Tetragonal GdYV2O8 from first principles

The starting structure is Materials Project mp-1224411.

Method
VASP relaxed the atoms and the lattice in PBE+U, with PBE PAW potentials (O, V_pv, Y_sv, Gd), a 520 eV cutoff, Gaussian smearing of 0.05 eV, U = 3.25 eV on V d, U = 6 eV on Gd f and 5×5×5 k-points along the computed cell's own vectors. The spins are collinear and spin–orbit coupling is left out, so no moment has an orbital part. An atom's moment is the part within a sphere round it, so the atoms' moments needn't add up to the cell's. In a test, a search of spin orders like the one below ended with antiparallel spins for three in four known antiferromagnets, and with parallel ones for seven in eight ferromagnets.

Computing times, on virtual CPUs of a shared Intel Xeon server
Method | k-points | Work | Runs | Total CPU time
PBE+U (VASP) | 5×5×5 | 1 cell of 12 atoms, relaxed | 6 | 10 h
A total includes any relaxation, mostly from another method's geometry, and further runs for band edges, spin states, other properties or references, whose cells and meshes can differ.

The PBE+U formation energy is against the pure elements, each relaxed by the same method but with no U on V. It includes the fitted corrections of Wang et al. (2021) that the Materials Project uses: −0.687 eV for each O and −1.700 eV for each V. In a test on known compounds, such values lay typically 0.05 eV per atom from measured enthalpies, and over 0.18 in one case of ten. It doesn't show whether the crystal is stable against other compounds.

Results
Property | Method and value
Net spin moment of the 12-atom cell | PBE+U gives 7.00 μB
Formation energy | PBE+U gives −3.192 eV/atom
Volume | PBE+U gives 14.03 Å³ per atom

In PBE+U the state given has parallel spins, and a gap at the computed k-points. Its spins started with sizes of 3 μB on V and 7 μB on Gd. The crystal was first relaxed from a start with parallel spins, and two other patterns of signs were then tried at that geometry. The first state is the one given. The nearest other had antiparallel spins that cancel, and lay within 1 meV per atom of Gd of it, above or below. So small a difference leaves the true order open. The relaxation kept the symmetry of the atoms and their starting spins. Any distortions of under 0.02 Å were then averaged out.

Structure
The crystal is tetragonal (I-4m2). Its 12-atom cell in extended XYZ format, in Å:
12
Lattice="-3.6298 3.6298 3.1939 3.6298 -3.6298 3.1939 3.6298 3.6298 -3.1939" pbc="T T T"
O 1.345 3.63 2.703
O 3.63 2.305 1.127
O 0 1.325 4.321
O -1.345 3.63 2.703
O 2.305 3.63 -1.127
O 0 4.975 0.491
O 0 2.284 0.491
O 1.325 0 2.067
V 0 3.63 1.597
V 0 0 3.194
Y 0 0 0
Gd 3.63 0 1.597

Spin moments in μB, in the same order of atoms:
PBE+U: 0.00 −0.01 −0.01 0.00 −0.01 0.00 0.00 −0.01 0.00 0.00 0.00 6.84